Relaxed structures: Cs2MoBr5I

Biaxial strain was applied to Cs2MoBr5I in the (001) plane. Positive strain is tensile. The atoms and the rest of the lattice relaxed, so that the only stress is the imposed one.

Cs2MoBr5I (I4mm), spin-polarized, relaxed in PBEsol (VASP):
{"group": "I4mm", "cell": {"a": 7.675, "c": 10.541}, "sites": [["Br", "2a", 0, 0, 0.0098], ["Br", "8c", 0.2334, 0.2334, 0.251], ["Cs", "4b", 0, 0.5, 0.0001], ["I", "2a", 0, 0, 0.5093], ["Mo", "2a", 0, 0, 0.2501]]}

Cs2MoBr5I (I4mm), -0.75% biaxial strain in the (001) plane, spin-polarized, relaxed in PBEsol (VASP):
{"group": "I4mm", "cell": {"a": 7.617, "c": 10.638}, "sites": [["Br", "2a", 0, 0, 0.0118], ["Br", "8c", 0.235, 0.235, 0.251], ["Cs", "4b", 0, 0.5, 0.0001], ["I", "2a", 0, 0, 0.5072], ["Mo", "2a", 0, 0, 0.2501]]}

Cs2MoBr5I (I4mm), -1.5% biaxial strain in the (001) plane, spin-polarized, relaxed in PBEsol (VASP):
{"group": "I4mm", "cell": {"a": 7.559, "c": 10.73}, "sites": [["Br", "2a", 0, 0, 0.0135], ["Br", "8c", 0.2366, 0.2366, 0.2511], ["Cs", "4b", 0, 0.5, 0.0001], ["I", "2a", 0, 0, 0.5052], ["Mo", "2a", 0, 0, 0.2502]]}

Cs2MoBr5I (I4mm), -2.25% biaxial strain in the (001) plane, spin-polarized, relaxed in PBEsol (VASP):
{"group": "I4mm", "cell": {"a": 7.502, "c": 10.819}, "sites": [["Br", "2a", 0, 0, 0.0152], ["Br", "8c", 0.2382, 0.2382, 0.2511], ["Cs", "4b", 0, 0.5, 0.0001], ["I", "2a", 0, 0, 0.5033], ["Mo", "2a", 0, 0, 0.2502]]}

Cs2MoBr5I (I4mm), -2.25% biaxial strain in the (001) plane, other dimensions held, spin-polarized, relaxed in PBEsol (VASP):
{"group": "I4mm", "cell": {"a": 7.502, "c": 10.542}, "sites": [["Br", "2a", 0, 0, 0.0096], ["Br", "8c", 0.2383, 0.2383, 0.2512], ["Cs", "4b", 0, 0.5, 0.0001], ["I", "2a", 0, 0, 0.5087], ["Mo", "2a", 0, 0, 0.2501]]}
